Crystal record: GaAlAsSb (C2/m)

The starting structure is that of GaSb (Immm), with 1/2 of the Sb replaced by As and 1/2 of the Ga replaced by Al in one ordered arrangement.

PBEsol: plane-wave DFT (VASP), gave the structure
PET-OMAD-S: machine-learned potential, relaxed for itself

Computing times, on virtual CPUs of a shared server
Method | k-points | One run
PBEsol (VASP) | 10×10×8 | 2.5 min on 1 CPU
r2SCAN (VASP) | 10×10×8 | 2.1 min on 4 CPUs
PET-OMAD-S | n/a | under 1 s on 1 CPU
One run is the wall time to compute the 4-atom cell from scratch, at fixed geometry with those k-points, plus any analysis of its bands, orbitals and charges, which differs between methods.

A machine-learned potential finds that this structure, once disturbed, distorts and gains at least 56 meV per atom. The density of states is a broadened average over interpolated bands, and can be 20% or more from the value at the Fermi level itself. The Fermi velocity is from interpolated bands, which at times puts it 10 to 20% too low.

data_GaAlAsSb
_symmetry_space_group_name_H-M 'C2/m'
_symmetry_Int_Tables_number 12
_cell_length_a 5.816
_cell_length_b 5.456
_cell_length_c 5.765
_cell_angle_alpha 90
_cell_angle_beta 117.33
_cell_angle_gamma 90
loop_
_atom_site_label
_atom_site_fract_x
_atom_site_fract_y
_atom_site_fract_z
Al1 0 0.5 0.5
Ga1 0 0 0
As1 0 0 0.5
Sb1 0 0.5 0

At 0 K, PET-OMAD-S finds it unstable, with imaginary vibration at the zone centre (down to 83i cm⁻¹).

Property | PBEsol | PET-OMAD-S
Formation energy (eV/atom) | −0.002 | 0.006
Volume per atom (Å³) | 20.31 | 20.24
Bulk modulus (GPa) | n/a | 69
Density of states at E_F (states/eV per atom) | 0.35 | n/a
Mean Fermi velocity (10⁵ m/s) | 10.8 | n/a

It has no band gap in PBEsol. Local-orbital PW91 in the program SIESTA disagrees on the volume per atom, giving 21.86 Å³.